Ca4CrO6 (C2/c)

The starting structure is that of Sr4PdO6 (R-3c), with Pd replaced by Cr, and Sr replaced by Ca.

VASP relaxed the atoms and the lattice in PBE+U, with PBE PAW potentials (O, Ca_pv, Cr_pv), a 520 eV cutoff, Gaussian smearing of 0.05 eV, U = 3.7 eV on Cr d and 4×4×4 k-points along the computed cell's own vectors. r2SCAN was run once at that geometry, with no U, from the same starting spins. Its potential for Cr has the 3p shell in the core. The spins are collinear and spin–orbit coupling is left out, so no moment has an orbital part. An atom's moment is the part within a sphere round it, so the atoms' moments needn't add up to the cell's. In a test, such moments on V to Ni lay typically 0.2 to 0.4 μB from measured ordered moments. In a test, a search of spin orders like the one below ended with antiparallel spins for three in four known antiferromagnets, and with parallel ones for seven in eight ferromagnets.

Computing times, on virtual CPUs of a shared server
Method | k-points | Work | Runs | Total CPU time
PBE+U (VASP) | 4×4×4 | 1 cell of 22 atoms, relaxed | 19 | 30 h
r2SCAN (VASP) | 4×4×4 | 1 cell of 22 atoms, fixed geometry | 1 | 2.2 h
A total includes any relaxation, mostly from another method's geometry, and further runs for band edges, spin states, other properties or references, whose cells and meshes can differ.

The relaxed crystal lies within 0.1 Å of the higher symmetry R-3c. In a test of crystals so near a higher symmetry, about one in twenty had stopped over 1 meV per atom short of its minimum. The PBE+U formation energy is against the pure elements, each relaxed by the same method but with no U on Cr. It includes the fitted corrections of Wang et al. (2021) that the Materials Project uses: −0.687 eV for each O and −1.999 eV for each Cr. In a test on known compounds, such values lay typically 0.05 eV per atom from measured enthalpies, and over 0.18 in one case of ten. It doesn't show whether the crystal is stable against other compounds.

The crystal is monoclinic (C2/c). Its 22-atom cell in POSCAR format:
Ca4CrO6
1.0
4.6221 2.6763 3.7184
-4.6221 2.6763 3.7184
0 -5.4104 3.7599
O Ca Cr
12 8 2
Direct
0.2846 0.9478 0.0704
0.0698 0.285 0.9445
0.9419 0.074 0.2899
0.5502 0.2135 0.4301
0.424 0.5561 0.2105
0.2131 0.4283 0.556
0.7133 0.0504 0.9301
0.9281 0.7132 0.056
0.0559 0.9242 0.7105
0.4476 0.7847 0.5704
0.7848 0.5699 0.4445
0.5738 0.4421 0.7899
0.7527 0.7453 0.7502
0.2452 0.2529 0.2502
0.612 0.886 0.2502
0.2514 0.6113 0.8886
0.8867 0.2466 0.6118
0.3858 0.1122 0.7502
0.7464 0.3869 0.1118
0.1111 0.7516 0.3886
0.4989 0.4991 0.5002
0.9989 0.9991 0.0002

Spin moments in μB, in the same order of atoms:
PBE+U: −0.03 −0.02 0.00 −0.03 0.00 −0.02 −0.03 −0.02 0.00 −0.03 −0.02 0.00 0.01 0.01 0.00 0.00 0.00 0.00 0.00 0.00 2.05 2.05
r2SCAN: −0.03 −0.01 0.01 −0.03 0.01 −0.02 −0.03 −0.01 0.01 −0.03 −0.02 0.01 0.01 0.01 0.00 0.00 0.00 0.00 0.00 0.00 1.99 1.99

Net spin moment of the 22-atom cell: PBE+U gives 4.00 μB, r2SCAN gives 4.00 μB
Formation energy: PBE+U gives −2.986 eV/atom
Volume: PBE+U gives 12.68 Å³ per atom

In PBE+U the state given has parallel spins, and a gap at the computed k-points. Its spins started with sizes of 4 μB on Cr. The crystal was first relaxed from a start with parallel spins, and one other pattern of signs was then tried at that geometry. The first state was taken further. The other had antiparallel spins that cancel, and lay 80 meV per atom of Cr above it. An order that wasn't tried may lie lower. While the symmetry was kept, the lowest of these states had partly filled d levels and no gap. So it was relaxed again with no symmetry, which lets the d orbitals fill otherwise. That lowered it by 28 meV per atom, and gave the structure and values here. The orders weren't compared again. Any distortions of under 0.02 Å were then averaged out. The crystal started in the space group R-3c and ended in C2/c. That change may belong to this one state at 0 K, and need not be seen in a sample.